Crystal record: WRu5N3 (P3m1)

This crystal was built from WMo5N3 (P3m1; itself made from Mo2N by substitution) by replacing Mo by Ru.

Our DFT code relaxed the cell in r2SCAN, with our DFT code's soft PAW datasets, plane waves to 500 eV, Gaussian smearing of 0.1 eV. A copy was also relaxed with the hybrid HSE06 (our DFT code) and PBEsol (our DFT code).

Computing times, on virtual CPUs of a shared AMD EPYC server
Method | k-points | One run
r2SCAN (our DFT code) | 13×13×2 | 65 s on 1 CPU
r2SCAN (VASP) | 13×13×2 | not given
PBEsol (our DFT code) | 13×13×2 | 24 s on 1 CPU
r2SCAN+SOC (our DFT code) | 13×13×2 | 98 s on 1 CPU
HSE06 (our DFT code) | 12×12×2 | 60 s on 4 CPUs
One run is the wall time to compute the 9-atom cell from scratch, at fixed geometry with those k-points, plus any analysis of its bands, orbitals and charges, which differs between methods.

A machine-learned potential finds that this structure, once disturbed, distorts and gains at least 81 meV per atom. HSE06 tends to make a metal's bands too wide and its moments too large, so a GGA is often nearer to measurement. The density of states is a broadened average over interpolated bands, and can be 20% or more from the value at the Fermi level itself.

Method | Formation energy (eV/atom) | Volume per atom (Å³) | Density of states at E_F (states/eV per atom) | Highest phonon at Γ (cm⁻¹)
r2SCAN | 0.380 | 11.22 | 0.98 | n/a
HSE06 | 0.470 | 11.03 | 0.66 | n/a
PBEsol | 0.332 | 11.03 | 1.00 | 515

It has no band gap in r2SCAN, and the states at the Fermi level are mainly Ru d. It has none in HSE06 either. VdW-DF2 in the program VASP disagrees on the volume per atom, giving 12.55 Å³.

At 0 K, PBEsol finds it unstable, with imaginary vibration at the zone centre (down to 49i cm⁻¹). In r2SCAN it is unstable against its elements.

data_WRu5N3
_symmetry_space_group_name_H-M 'P3m1'
_symmetry_Int_Tables_number 156
_cell_length_a 2.805
_cell_length_b 2.805
_cell_length_c 14.82
_cell_angle_alpha 90
_cell_angle_beta 90
_cell_angle_gamma 120
loop_
_atom_site_label
_atom_site_fract_x
_atom_site_fract_y
_atom_site_fract_z
N1 0 0 0.9992
N2 0.6667 0.3333 0.3285
N3 0.3333 0.6667 0.6638
Ru1 0 0 0.2423
Ru2 0 0 0.7632
Ru3 0.6667 0.3333 0.0929
Ru4 0.3333 0.6667 0.9078
Ru5 0.3333 0.6667 0.43
W1 0.6667 0.3333 0.5722